Relaxed structures: In2Ga3AlN6

Biaxial strain was applied to In2Ga3AlN6 in the (11-20) plane. Positive strain is tensile. The atoms and the rest of the lattice relaxed, so that the only stress is the imposed one.

In2Ga3AlN6 (P3m1), relaxed in PBE (VASP):
{"group": "P3m1", "cell": {"a": 3.319, "c": 16.313}, "sites": [["Al", "1b", "1/3", "2/3", 0.6678], ["Ga", "1c", "2/3", "1/3", 0.1678], ["Ga", "1c", "2/3", "1/3", 0.5132], ["Ga", "1c", "2/3", "1/3", 0.8228], ["In", "1b", "1/3", "2/3", 0.3404], ["In", "1b", "1/3", "2/3", 0.9952], ["N", "1b", "1/3", "2/3", 0.1301], ["N", "1b", "1/3", "2/3", 0.4752], ["N", "1b", "1/3", "2/3", 0.7841], ["N", "1c", "2/3", "1/3", 0.2871], ["N", "1c", "2/3", "1/3", 0.6342], ["N", "1c", "2/3", "1/3", 0.942]]}

In2Ga3AlN6 (P3m1), -1.6% biaxial strain in the (11-20) plane, relaxed in PBE (VASP):
{"group": "Cm", "cell": {"a": 5.656, "b": 3.359, "c": 16.052, "beta": 90.0}, "sites": [["Al", "2a", 0.3334, 0, 0.6673], ["Ga", "2a", 0.1669, 0.5, 0.8222], ["Ga", "2a", 0.167, 0.5, 0.1673], ["Ga", "2a", 0.1674, 0.5, 0.5129], ["In", "2a", 0.3315, 0, 0.9949], ["In", "2a", 0.3317, 0, 0.3402], ["N", "2a", 0.1693, 0.5, 0.6346], ["N", "2a", 0.1701, 0.5, 0.9423], ["N", "2a", 0.1703, 0.5, 0.2876], ["N", "2a", 0.3306, 0, 0.7845], ["N", "2a", 0.3308, 0, 0.1305], ["N", "2a", 0.3311, 0, 0.4758]]}

In2Ga3AlN6 (P3m1), -0.8% biaxial strain in the (11-20) plane, relaxed in PBE (VASP):
{"group": "Cm", "cell": {"a": 5.702, "b": 3.338, "c": 16.183, "beta": 90.0}, "sites": [["Al", "2a", 0.3334, 0, 0.6676], ["Ga", "2a", 0.1668, 0.5, 0.1675], ["Ga", "2a", 0.1668, 0.5, 0.8225], ["Ga", "2a", 0.167, 0.5, 0.5131], ["In", "2a", 0.3325, 0, 0.9951], ["In", "2a", 0.3325, 0, 0.3403], ["N", "2a", 0.1679, 0.5, 0.6344], ["N", "2a", 0.1683, 0.5, 0.9421], ["N", "2a", 0.1684, 0.5, 0.2873], ["N", "2a", 0.3321, 0, 0.7843], ["N", "2a", 0.3321, 0, 0.1303], ["N", "2a", 0.3323, 0, 0.4755]]}

In2Ga3AlN6 (P3m1), +0.8% biaxial strain in the (11-20) plane, relaxed in PBE (VASP):
{"group": "Cm", "cell": {"a": 5.794, "b": 3.301, "c": 16.444, "beta": 90.0}, "sites": [["Al", "2a", 0.1668, 0.5, 0.3319], ["Ga", "2a", 0.3335, 0, 0.832], ["Ga", "2a", 0.3335, 0, 0.177], ["Ga", "2a", 0.3335, 0, 0.4866], ["In", "2a", 0.1659, 0.5, 0.0047], ["In", "2a", 0.1659, 0.5, 0.6595], ["N", "2a", 0.1656, 0.5, 0.216], ["N", "2a", 0.1657, 0.5, 0.8701], ["N", "2a", 0.1657, 0.5, 0.525], ["N", "2a", 0.3344, 0, 0.366], ["N", "2a", 0.3348, 0, 0.0581], ["N", "2a", 0.3349, 0, 0.713]]}

In2Ga3AlN6 (P3m1), +1.6% biaxial strain in the (11-20) plane, relaxed in PBE (VASP):
{"group": "Cm", "cell": {"a": 5.84, "b": 3.285, "c": 16.574, "beta": 90.0}, "sites": [["Al", "2a", 0.167, 0.5, 0.3317], ["Ga", "2a", 0.3335, 0, 0.8318], ["Ga", "2a", 0.3335, 0, 0.4865], ["Ga", "2a", 0.3337, 0, 0.1768], ["In", "2a", 0.1652, 0.5, 0.6595], ["In", "2a", 0.1652, 0.5, 0.0046], ["N", "2a", 0.1647, 0.5, 0.8703], ["N", "2a", 0.1647, 0.5, 0.5252], ["N", "2a", 0.1648, 0.5, 0.2162], ["N", "2a", 0.3353, 0, 0.3661], ["N", "2a", 0.3362, 0, 0.7132], ["N", "2a", 0.3362, 0, 0.0582]]}

In2Ga3AlN6 (P3m1), +1.6% biaxial strain in the (11-20) plane, other dimensions held, relaxed in PBE (VASP):
{"group": "Cm", "cell": {"a": 5.84, "b": 3.319, "c": 16.574, "beta": 90.0}, "sites": [["Al", "2a", 0.1669, 0.5, 0.3318], ["Ga", "2a", 0.3334, 0, 0.8319], ["Ga", "2a", 0.3334, 0, 0.4866], ["Ga", "2a", 0.3335, 0, 0.1768], ["In", "2a", 0.1658, 0.5, 0.0049], ["In", "2a", 0.1658, 0.5, 0.6598], ["N", "2a", 0.1655, 0.5, 0.8702], ["N", "2a", 0.1655, 0.5, 0.5251], ["N", "2a", 0.1656, 0.5, 0.216], ["N", "2a", 0.3345, 0, 0.366], ["N", "2a", 0.3351, 0, 0.7129], ["N", "2a", 0.3351, 0, 0.058]]}
